Relaxed structures: BaCu3O4

A uniaxial stress strained BaCu3O4 along [100]. Positive strain is tensile. The atoms and the rest of the lattice relaxed, so that the only stress is the imposed one.

BaCu3O4 (Cmmm), -0.75% uniaxial strain along [100], spin-polarized, relaxed in r2SCAN (VASP) (doubtful: the cells may be in different spin or electronic states, so their differences needn't come from the stated change):
{"group": "Cmmm", "cell": {"a": 5.476, "b": 11.026, "c": 3.965}, "sites": [["Ba", "2a", 0, 0, 0], ["Cu", "2c", 0, 0.5, 0.5], ["Cu", "4j", 0, 0.2478, 0.5], ["O", "8q", 0.2457, 0.3709, 0.5]]}

BaCu3O4 (Cmmm), -0.75% uniaxial strain along [100], spin-polarized, relaxed in PBEsol (VASP):
{"group": "Cmmm", "cell": {"a": 5.436, "b": 10.998, "c": 3.929}, "sites": [["Ba", "2a", 0, 0, 0], ["Cu", "2c", 0, 0.5, 0.5], ["Cu", "4j", 0, 0.2474, 0.5], ["O", "8q", 0.2452, 0.3715, 0.5]]}

BaCu3O4 (Cmmm), -1.5% uniaxial strain along [100], spin-polarized, relaxed in r2SCAN (VASP) (doubtful: the cells may be in different spin or electronic states, so their differences needn't come from the stated change):
{"group": "Cmmm", "cell": {"a": 5.435, "b": 11.061, "c": 3.972}, "sites": [["Ba", "2a", 0, 0, 0], ["Cu", "2c", 0, 0.5, 0.5], ["Cu", "4j", 0, 0.2479, 0.5], ["O", "8q", 0.2461, 0.3711, 0.5]]}

BaCu3O4 (Cmmm), -1.5% uniaxial strain along [100], spin-polarized, relaxed in PBEsol (VASP):
{"group": "Cmmm", "cell": {"a": 5.395, "b": 11.036, "c": 3.938}, "sites": [["Ba", "2a", 0, 0, 0], ["Cu", "2c", 0, 0.5, 0.5], ["Cu", "4j", 0, 0.2476, 0.5], ["O", "8q", 0.2456, 0.3716, 0.5]]}

BaCu3O4 (Cmmm), -2.25% uniaxial strain along [100], spin-polarized, relaxed in PBEsol (VASP):
{"group": "Cmmm", "cell": {"a": 5.353, "b": 11.074, "c": 3.947}, "sites": [["Ba", "2a", 0, 0, 0], ["Cu", "2c", 0, 0.5, 0.5], ["Cu", "4j", 0, 0.2477, 0.5], ["O", "8q", 0.246, 0.3718, 0.5]]}

BaCu3O4 (Cmmm), -2.25% uniaxial strain along [100], other dimensions held, spin-polarized, relaxed in r2SCAN (VASP) (doubtful: the cells may be in different spin or electronic states, so their differences needn't come from the stated change):
{"group": "Cmmm", "cell": {"a": 5.393, "b": 10.994, "c": 3.944}, "sites": [["Ba", "2a", 0, 0, 0], ["Cu", "2c", 0, 0.5, 0.5], ["Cu", "4j", 0, 0.2481, 0.5], ["O", "8q", 0.2468, 0.3715, 0.5]]}

BaCu3O4 (Cmmm), -2.25% uniaxial strain along [100], other dimensions held, spin-polarized, relaxed in PBEsol (VASP):
{"group": "Cmmm", "cell": {"a": 5.353, "b": 10.961, "c": 3.922}, "sites": [["Ba", "2a", 0, 0, 0], ["Cu", "2c", 0, 0.5, 0.5], ["Cu", "4j", 0, 0.2479, 0.5], ["O", "8q", 0.2467, 0.3722, 0.5]]}
